Monoclinic Sr2WO5 from first principles

Sr2WO5 was built from Pb2WO5 (C2/m) by replacing Pb by Sr.

How was it computed?
PBEsol: plane-wave DFT (VASP), gave the structure
HSE06@PBE: hybrid DFT (GPAW), at the PBEsol geometry
r2SCAN: meta-GGA DFT (VASP), at the PBEsol geometry

Computing times, on virtual CPUs of a shared server
Method | k-points | One run
PBEsol (VASP) | 5×5×4 | not given
r2SCAN (VASP) | 5×5×4 | not given
HSE06@PBE (GPAW) | 3×3×2 | 5.4 min on 8 CPUs
One run is the wall time to compute the 16-atom cell from scratch, at fixed geometry with those k-points, plus any analysis of its bands, orbitals and charges, which differs between methods.

A machine-learned potential finds that this structure, once disturbed, distorts and gains at least 10 meV per atom. Spin-orbit coupling is left out of the properties listed below, though the crystal holds W.

What does the calculation predict?
Property | Method and value
Band gap (eV) | PBEsol gives 2.77, HSE06@PBE gives 4.48, r2SCAN gives 3.15
Formation energy (eV/atom) | PBEsol gives −2.659
Volume per atom (Å³) | PBEsol gives 17.15
Harmonic-mean electron mass (m_e) | PBEsol gives 0.728

In PBEsol the gap is indirect; the valence edge is mainly O p. The machine-learned potential PET-MAD-S 1.6 has no result, as it relaxes the crystal to another structure.

What has been measured?
A sample of this composition has been made, with a cell that fits Pna21 (Jantz et al., 2017).

Where are the atoms?
data_Sr2WO5
_symmetry_space_group_name_H-M 'C2/m'
_symmetry_Int_Tables_number 12
_cell_length_a 12.697
_cell_length_b 6.077
_cell_length_c 7.471
_cell_angle_alpha 90
_cell_angle_beta 107.76
_cell_angle_gamma 90
loop_
_atom_site_label
_atom_site_fract_x
_atom_site_fract_y
_atom_site_fract_z
O1 0 0.2542 0
O2 0.3185 0 0.5965
O3 0.3231 0.2641 0.2262
O4 0.0858 0 0.4045
W1 0.186 0 0.632
Sr1 0.483 0 0.2252
Sr2 0.1445 0 0.0975

W has 4 O at 1.78 to 1.81 Å.